Relaxed structures: Cd2SSe

One point defect at a time was put into Cd2SSe: S vacancy (site 1 of 2); Se vacancy (site 2 of 2); Cd vacancy (next to 2 S and 4 Se). The perfect cell has 36 atoms. Its lattice was held, and the atoms relaxed.

Cd2SSe (P-1), relaxed in r2SCAN:
{"group": "P-1", "cell": {"a": 3.937, "b": 7.883, "c": 8.811, "alpha": 102.87, "beta": 102.89, "gamma": 90.02}, "sites": [["Cd", "2i", 0.003, 0.761, 0.0059], ["Cd", "2i", 0.3325, 0.4081, 0.6658], ["Cd", "2i", 0.3335, 0.9242, 0.6679], ["S", "1d", 0.5, 0, 0], ["S", "2i", 0.1615, 0.8374, 0.3313], ["Se", "1e", 0.5, 0.5, 0], ["Se", "2i", 0.1713, 0.3299, 0.3345]]}

A neutral S vacancy (site 1 of 2) in Cd2SSe (P-1), 36-atom cell, relaxed in r2SCAN:
35
Lattice="1.8054 3.9389 -7.6746 -8.5896 -5.9074 -0.0028 -8.5879 5.9048 -0.0047" pbc="T T T"
S -6.714 0.005 -7.65
Cd -4.022 0.007 -7.083
Cd -12.65 2.072 -7.091
Cd -4.095 3.806 -7.002
S -9.936 1.937 -6.473
S -1.331 3.955 -6.437
S -9.928 5.905 -6.424
Cd -7.266 5.912 -5.857
Cd -7.273 -1.978 -5.831
Cd -7.263 1.977 -5.814
Se -4.468 5.922 -5.333
Se -13.105 3.938 -5.156
Se -4.546 1.94 -5.028
Cd -10.381 -0.007 -4.561
Cd -1.81 1.962 -4.523
Cd -10.378 3.946 -4.545
Se -7.664 0.035 -3.76
Se -7.672 3.927 -3.797
Se -7.683 7.871 -3.841
Cd -4.955 4.089 -3.265
Cd -4.975 -0.123 -3.177
Cd -13.616 1.972 -3.162
Se -10.947 1.959 -2.579
Se -10.908 -1.988 -2.534
Se -2.333 0.03 -2.487
Cd -8.292 1.966 -1.867
Cd -8.119 -1.962 -1.832
Cd -8.107 5.905 -1.834
S -14.022 -0.048 -1.28
S -5.448 -1.912 -1.205
Cd -11.302 -0.009 -0.587
Cd -11.311 3.937 -0.581
Cd -2.528 1.973 -0.535
S -8.565 0.018 -0.009
S -8.536 3.902 -0.047

A neutral S vacancy (site 1 of 2) in Cd2SSe (P-1), 36-atom cell, relaxed in PBEsol:
35
Lattice="1.7866 3.898 -7.6106 -8.5039 -5.8447 -0.003 -8.4914 5.8264 -0.0118" pbc="T T T"
S -6.642 0.006 -7.584
Cd -3.979 0.008 -7.025
Cd -12.512 2.044 -7.048
Cd -4.051 3.752 -6.942
S -9.837 1.91 -6.426
S -1.317 3.909 -6.386
S -9.818 5.829 -6.376
Cd -7.204 -1.956 -5.786
Cd -7.194 1.951 -5.771
Cd -7.187 5.837 -5.813
Se -4.415 5.856 -5.304
Se -12.968 3.884 -5.123
Se -4.507 1.91 -4.978
Cd -10.273 -0.016 -4.526
Cd -1.795 1.938 -4.492
Cd -10.269 3.894 -4.515
Se -7.591 3.876 -3.767
Se -7.599 7.772 -3.817
Se -7.585 0.028 -3.725
Cd -4.899 4.046 -3.246
Cd -4.926 -0.128 -3.141
Cd -13.473 1.937 -3.147
Se -10.831 1.927 -2.569
Se -10.796 -1.974 -2.516
Se -2.312 0.032 -2.465
Cd -8.2 1.935 -1.852
Cd -8.035 -1.95 -1.815
Cd -8.017 5.832 -1.82
S -13.871 -0.057 -1.281
S -5.389 -1.897 -1.193
Cd -11.177 -0.015 -0.586
Cd -11.181 3.877 -0.582
Cd -2.502 1.95 -0.529
S -8.432 3.845 -0.054
S -8.468 0.011 -0.013

A neutral Se vacancy (site 2 of 2) in Cd2SSe (P-1), 36-atom cell, relaxed in r2SCAN:
{"group": "P-1", "cell": {"a": 8.813, "b": 10.422, "c": 10.425, "alpha": 110.97, "beta": 114.95, "gamma": 94.86}, "sites": [["Cd", "2i", 0.0749, 0.0255, 0.357], ["Cd", "2i", 0.077, 0.3596, 0.6929], ["Cd", "2i", 0.0789, 0.6921, 0.0258], ["Cd", "2i", 0.2262, 0.0879, 0.0813], ["Cd", "2i", 0.2338, 0.7404, 0.7338], ["Cd", "2i", 0.2385, 0.4179, 0.4081], ["Cd", "2i", 0.4028, 0.142, 0.7923], ["Cd", "2i", 0.4079, 0.4705, 0.1352], ["Cd", "2i", 0.4088, 0.8046, 0.4693], ["S", "1g", 0, 0.5, 0.5], ["S", "2i", 0.0174, 0.8383, 0.8379], ["S", "2i", 0.1614, 0.5532, 0.2218], ["S", "2i", 0.166, 0.2189, 0.8876], ["S", "2i", 0.1719, 0.8915, 0.5642], ["Se", "2i", 0.3253, 0.2799, 0.6034], ["Se", "2i", 0.3324, 0.9436, 0.2724], ["Se", "2i", 0.3382, 0.6197, 0.9469], ["Se", "2i", 0.4951, 0.325, 0.3245]]}

A neutral Se vacancy (site 2 of 2) in Cd2SSe (P-1), 36-atom cell, relaxed in PBEsol:
{"group": "P-1", "cell": {"a": 8.735, "b": 10.298, "c": 10.319, "alpha": 111.04, "beta": 114.9, "gamma": 94.87}, "sites": [["Cd", "2i", 0.075, 0.0254, 0.3571], ["Cd", "2i", 0.077, 0.3598, 0.6929], ["Cd", "2i", 0.0787, 0.6922, 0.0255], ["Cd", "2i", 0.2252, 0.0885, 0.0811], ["Cd", "2i", 0.2345, 0.7409, 0.7335], ["Cd", "2i", 0.2375, 0.4179, 0.4073], ["Cd", "2i", 0.4023, 0.1417, 0.7921], ["Cd", "2i", 0.4075, 0.4711, 0.135], ["Cd", "2i", 0.4082, 0.8042, 0.4684], ["S", "1g", 0, 0.5, 0.5], ["S", "2i", 0.0183, 0.8384, 0.8376], ["S", "2i", 0.1609, 0.5535, 0.2214], ["S", "2i", 0.1662, 0.2191, 0.8876], ["S", "2i", 0.1722, 0.8914, 0.5642], ["Se", "2i", 0.3252, 0.2801, 0.6031], ["Se", "2i", 0.3327, 0.9442, 0.272], ["Se", "2i", 0.3388, 0.6208, 0.9467], ["Se", "2i", 0.4946, 0.3255, 0.3248]]}

A neutral Cd vacancy (next to 2 S and 4 Se) in Cd2SSe (P-1), 36-atom cell, relaxed in r2SCAN:
35
Lattice="1.8054 3.9389 -7.6746 -8.5896 -5.9074 -0.0028 -8.5879 5.9048 -0.0047" pbc="T T T"
S -6.823 0.018 -7.667
S -6.846 7.846 -7.676
Cd -4.048 3.928 -7.153
Cd -4.082 -0.008 -7.068
Cd -12.668 1.987 -7.081
S -1.333 3.93 -6.457
S -9.878 2.013 -6.435
S -9.906 5.884 -6.433
Cd -7.262 -1.947 -5.85
Cd -7.256 5.907 -5.863
Cd -7.244 1.945 -5.842
Se -4.488 2.093 -5.193
Se -13.079 3.889 -5.247
Se -4.481 5.919 -5.033
Cd -10.356 0.002 -4.56
Cd -10.401 3.954 -4.554
Cd -1.829 1.935 -4.547
Se -7.772 -0.007 -3.852
Se 0.888 1.999 -3.891
Se -7.666 3.905 -3.876
Cd -13.584 2.012 -3.113
Cd -4.977 3.877 -3.094
Se -10.85 -1.993 -2.499
Se -2.16 -0.007 -2.549
Se -10.864 1.986 -2.519
Cd -8.055 -1.945 -1.849
Cd -8.061 1.946 -1.846
Cd -8.138 5.901 -1.839
S -14.093 -0.011 -1.324
S -5.466 -2.124 -1.171
S -5.471 2.069 -1.09
Cd -11.299 -0.002 -0.584
Cd -2.749 1.945 -0.599
Cd -11.344 3.955 -0.608
S -8.58 0.019 -0.015

A neutral Cd vacancy (next to 2 S and 4 Se) in Cd2SSe (P-1), 36-atom cell, relaxed in PBEsol:
35
Lattice="1.7866 3.898 -7.6106 -8.5039 -5.8447 -0.003 -8.4914 5.8264 -0.0118" pbc="T T T"
S -6.747 0.017 -7.596
S -6.771 7.75 -7.608
Cd -4.006 3.885 -7.097
Cd -4.043 -0.01 -7.002
Cd -12.537 1.956 -7.02
S -9.784 1.989 -6.397
S -1.331 3.897 -6.417
S -9.807 5.811 -6.399
Cd -7.195 -1.93 -5.812
Cd -7.171 1.92 -5.808
Cd -7.176 5.831 -5.822
Se -12.934 3.836 -5.203
Se -4.43 2.086 -5.145
Se -4.429 5.857 -4.968
Cd -10.252 -0.006 -4.528
Cd -1.809 1.911 -4.513
Cd -10.288 3.895 -4.525
Se 0.863 1.982 -3.876
Se -7.591 3.849 -3.871
Se -7.695 -0.012 -3.836
Cd -13.438 1.973 -3.09
Cd -4.921 3.833 -3.066
Se -10.721 -1.984 -2.467
Se -2.12 -0.015 -2.517
Se -10.729 1.948 -2.491
Cd -7.971 -1.929 -1.836
Cd -7.977 1.921 -1.838
Cd -8.035 5.824 -1.831
S -13.96 -0.031 -1.331
S -5.417 -2.119 -1.165
S -5.425 2.04 -1.082
Cd -11.176 -0.011 -0.584
Cd -2.716 1.922 -0.591
Cd -11.219 3.895 -0.604
S -8.478 0.011 -0.013
